Relaxed structures: MgGe2O5

In MgGe2O5, a fraction x of the Mg atoms was replaced by Zn. Every composition used one cell of 16 atoms with 2 of these sites, and the atoms and the lattice relaxed.

ZnGe2O5 (Cmcm), relaxed in r2SCAN:
{"group": "Cmcm", "cell": {"a": 3.565, "b": 9.732, "c": 9.839}, "sites": [["Ge", "8f", 0, 0.13, 0.564], ["O", "4c", 0, 0.2057, 0.75], ["O", "8f", 0, 0.0493, 0.1095], ["O", "8f", 0, 0.3138, 0.0516], ["Zn", "4c", 0, 0.1878, 0.25]]}
